Trigonal Ca2I3Br from first principles

This crystal was built from Ba2H3Br (P-3m1) by replacing H by I, then replacing Ba by Ca.

Method
Structure relaxed by HSE06 in the program VASP. Relaxed separately: r2SCAN (VASP) and the machine-learned potential PET-MAD-S 1.6.

Computing times, on virtual CPUs of a shared AMD EPYC server
Method | k-points | One run
HSE06 (VASP) | 3×3×2 | not given
r2SCAN (VASP) | 5×5×3 | not given
r2SCAN (Quantum ESPRESSO) | 5×5×3 | 3.4 min on 2 CPUs
r2SCAN-L (VASP) | 5×5×3 | not given
HSE06+BSE (VASP) | 6×6×4 | not given
PET-MAD-S 1.6 | n/a | under 1 s on 1 CPU
One run is the wall time to compute the 6-atom cell from scratch, at fixed geometry with those k-points, plus any analysis of its bands, orbitals and charges, which differs between methods. Semilocal runs correct the energies, forces and stresses of HSE06 (VASP) for a coarse k-mesh, and a single run's time leaves them out. The time of a method with +BSE in its name includes its semilocal bands and screening, but not the run whose gap it borrows.

A machine-learned potential finds that this structure, once disturbed, distorts and gains at least 265 meV per atom. Spin-orbit coupling is left out of the properties listed below, though the crystal holds I. The formation energy's elemental references include the Br2 molecule and the I2 molecule. The HSE06 k-mesh is coarse, which can put its gap about 0.05 eV off.

Properties
Property | Method and value
Band gap (eV) | HSE06 gives 3.64, r2SCAN gives 3.21
Formation energy (eV/atom) | HSE06 gives −1.630, r2SCAN gives −1.773, PET-MAD-S 1.6 gives −1.784
Volume per atom (Å³) | HSE06 gives 35.87, r2SCAN gives 35.95, PET-MAD-S 1.6 gives 35.56
Harmonic-mean electron mass (m_e) | HSE06 gives 0.305, r2SCAN gives 0.408
Harmonic-mean hole mass (m_e) | HSE06 gives 0.70, r2SCAN gives 0.75

In HSE06 the gap is direct; the valence edge is mainly I p; the conduction edge is mainly I s and Ca d. LDA in the program GPAW disagrees on the volume per atom, giving 32.14 Å³. The hybrid MN12-SX in the program VASP has no result, as it failed a test of convergence. Excitons were added by the Bethe-Salpeter equation (HSE06+BSE, in VASP), on r2SCAN bands moved rigidly to the gap of HSE06. The equation's k-mesh and limited bands can put its refractive index 5% off, or 10% near the absorption edge. HSE06's gap is often 1 to 3 eV too narrow in a wide-gap crystal, and about 1 eV in a thin film, which puts the excitons too low by as much, and an index up to 15% too high. In HSE06+BSE, the mean refractive index at 589 nm is 2.38.

Stability
At 0 K, PBEsol in the program VASP finds it unstable against strain.

Structure
The crystal is trigonal (P-3m1). Its primitive cell in extended XYZ format, in Å:
6
Lattice="5.4801 0 0 -2.74 4.7459 0 0 0 8.2746" pbc="T T T"
I 0 0 0
I 0 3.164 5.816
I 2.74 1.582 2.459
Br 0 0 4.137
Ca 0 3.164 2.571
Ca 2.74 1.582 5.703